Relaxed structures: IrNi3Si4

In IrNi3Si4, every Ni atom was replaced by Co, Pd or Pt. Each began in the structure of IrNi3Si4, and the atoms and the lattice relaxed within its symmetry.

IrPd3Si4 (Pm), relaxed in PBE (Quantum ESPRESSO):
{"group": "Pm", "cell": {"a": 5.585, "b": 3.476, "c": 6.143, "beta": 90.29}, "sites": [["Ir", "1a", 0.503, 0, 0.3085], ["Pd", "1a", 0.0047, 0, 0.1891], ["Pd", "1b", 0.4977, 0.5, 0.6973], ["Pd", "1b", 0.9997, 0.5, 0.8035], ["Si", "1a", 0.1828, 0, 0.5701], ["Si", "1a", 0.6741, 0, 0.9322], ["Si", "1b", 0.3306, 0.5, 0.08], ["Si", "1b", 0.8074, 0.5, 0.4194]]}

IrPd3Si4 (Pm), held on the lattice of IrNi3Si4, relaxed in PBE (Quantum ESPRESSO):
{"group": "Pm", "cell": {"a": 5.257, "b": 3.363, "c": 5.829, "beta": 90.02}, "sites": [["Ir", "1a", 0.5107, 0, 0.3126], ["Pd", "1a", 0.0123, 0, 0.1843], ["Pd", "1b", 0.4895, 0.5, 0.6915], ["Pd", "1b", 0.99, 0.5, 0.8108], ["Si", "1a", 0.1724, 0, 0.5741], ["Si", "1a", 0.6672, 0, 0.9269], ["Si", "1b", 0.3359, 0.5, 0.0803], ["Si", "1b", 0.822, 0.5, 0.4195]]}
